Crystal record: Sc5PdSn4 (P4/mmm)

Sc5PdSn4 was derived from Sc5PdGa4 (P4/mmm) by replacing Ga by Ge, then replacing Ge by Sn.

How was it computed?
The geometry is from r2SCAN (our DFT code, 500 eV cutoff) under symmetry constraints. Single-point runs followed with the hybrid HSE06 (our DFT code). Values from PBEsol (our DFT code) follow a separate relaxation.

Computing times, on virtual CPUs of a shared AMD EPYC server
Method | k-points | One run
r2SCAN (our DFT code) | 10×10×2 | 61 s on 1 CPU
r2SCAN (GPAW) | 10×10×2 | not given
PBEsol (our DFT code) | 10×10×2 | 52 s on 1 CPU
v2-sregTM (VASP) | 10×10×2 | not given
r2SCAN+SOC (our DFT code) | 10×10×2 | 84 s on 2 CPUs
HISS (our DFT code) | 10×10×2 | 41 s on 8 CPUs
HSE06 (our DFT code) | 10×10×2 | 49 s on 8 CPUs
PBEsol+DMFT (w2dynamics) | 10×10×2 | not given
One run is the wall time to compute the 10-atom cell from scratch, at fixed geometry with those k-points, plus any analysis of its bands, orbitals and charges, which differs between methods. DMFT's k-points and times are for primitive cells, which can have fewer atoms, and one run covers its bands and all the iterations of its loop.

HSE06 tends to make a metal's bands too wide and its moments too large, so a GGA is often nearer to measurement. The density of states is a broadened average over interpolated bands, and can be 20% or more from the value at the Fermi level itself.

What does the calculation predict?
Property | Method and value
Formation energy (eV/atom) | r2SCAN gives −0.643, PBEsol gives −0.679
Volume per atom (Å³) | r2SCAN gives 21.75, PBEsol gives 21.07
Density of states at E_F (states/eV per atom) | r2SCAN gives 0.87, HSE06 gives 0.71, PBEsol gives 0.91
Highest phonon at Γ (cm⁻¹) | PBEsol gives 235

It has no band gap in r2SCAN, and the states at the Fermi level are mainly Sc d. It has none in HISS or HSE06 either. Dynamical mean-field theory (PBEsol+DMFT in w2dynamics; U = 5.1 eV and J = 0.7 eV on Pd d) describes the paramagnet at 600 K. Such results depend on U and J. The paramagnet is a Fermi liquid. It has a mass enhancement of 1.0 and no large unscreened d moment.

What is known of its stability?
At 0 K, PBEsol finds no imaginary vibration at the zone centre.

Where are the atoms?
The crystal is tetragonal (P4/mmm). Its primitive cell in JSON:
{"lattice_angstrom": [[3.2846, 0.0, 0.0], [0.0, 3.2846, 0.0], [0.0, 0.0, 20.1628]], "species": ["Sc", "Sc", "Sc", "Sc", "Sc", "Sn", "Sn", "Sn", "Sn", "Pd"], "fractional": [[0.0, 0.0, 0.0], [0.0, 0.0, 0.2107], [0.0, 0.0, 0.7893], [0.0, 0.0, 0.4186], [0.0, 0.0, 0.5814], [0.5, 0.5, 0.1051], [0.5, 0.5, 0.8949], [0.5, 0.5, 0.3142], [0.5, 0.5, 0.6858], [0.5, 0.5, 0.5]]}